Ag2CuAuPd2Sn2 (Pm)

Ag2CuAuPd2Sn2 was built from AgCuPdSn (Pmn21; itself made from Ag3Sn by substitution) by making a 1 + 1 superlattice of Cu and Au (001) planes (on the ordered crystal's own axes).

Structure relaxed by PBEsol in the program GPAW. Relaxed separately: the machine-learned potential MACE-MPA-0.

Computing times, on virtual CPUs of a shared server
Method | k-points | One run
PBEsol (GPAW) | 8×7×6 | 2.4 min on 8 CPUs
MACE-MPA-0 | n/a | under 1 s on 1 CPU
One run is the wall time to compute the 8-atom cell from scratch, at fixed geometry with those k-points, plus any analysis of its bands, orbitals and charges, which differs between methods.

The density of states is a broadened average over interpolated bands, and can be 20% or more from the value at the Fermi level itself.

{"space_group": "Pm (No. 6)", "abc_angstrom": [5.28, 4.49, 5.697], "angles": [90, 93.41, 90], "sites": [["Au", "1b", 0.6968, 0.5, 0.0286], ["Cu", "1a", 0.3324, 0, 0.5054], ["Pd", "1a", 0.8011, 0, 0.7585], ["Pd", "1b", 0.2052, 0.5, 0.2208], ["Ag", "1b", 0.126, 0.5, 0.7088], ["Ag", "1a", 0.8824, 0, 0.2801], ["Sn", "1a", 0.3302, 0, 0.9843], ["Sn", "1b", 0.626, 0.5, 0.5134]]}

Property | Method and value
Formation energy (eV/atom) | PBEsol gives −0.208, MACE-MPA-0 gives −0.181
Volume per atom (Å³) | PBEsol gives 16.85, MACE-MPA-0 gives 17.56
Bulk modulus (GPa) | MACE-MPA-0 gives 95
Density of states within 0.4 eV of E_F (states/eV per atom) | PBEsol gives 0.35

It has no band gap in PBEsol. LAK in the program VASP has no result, as its relaxation didn't settle in 14 steps. rSCAN in the program GPAW has no result, as it relaxes the crystal to another structure.

At 0 K, MACE-MPA-0 finds no imaginary vibration in a supercell of 64 atoms.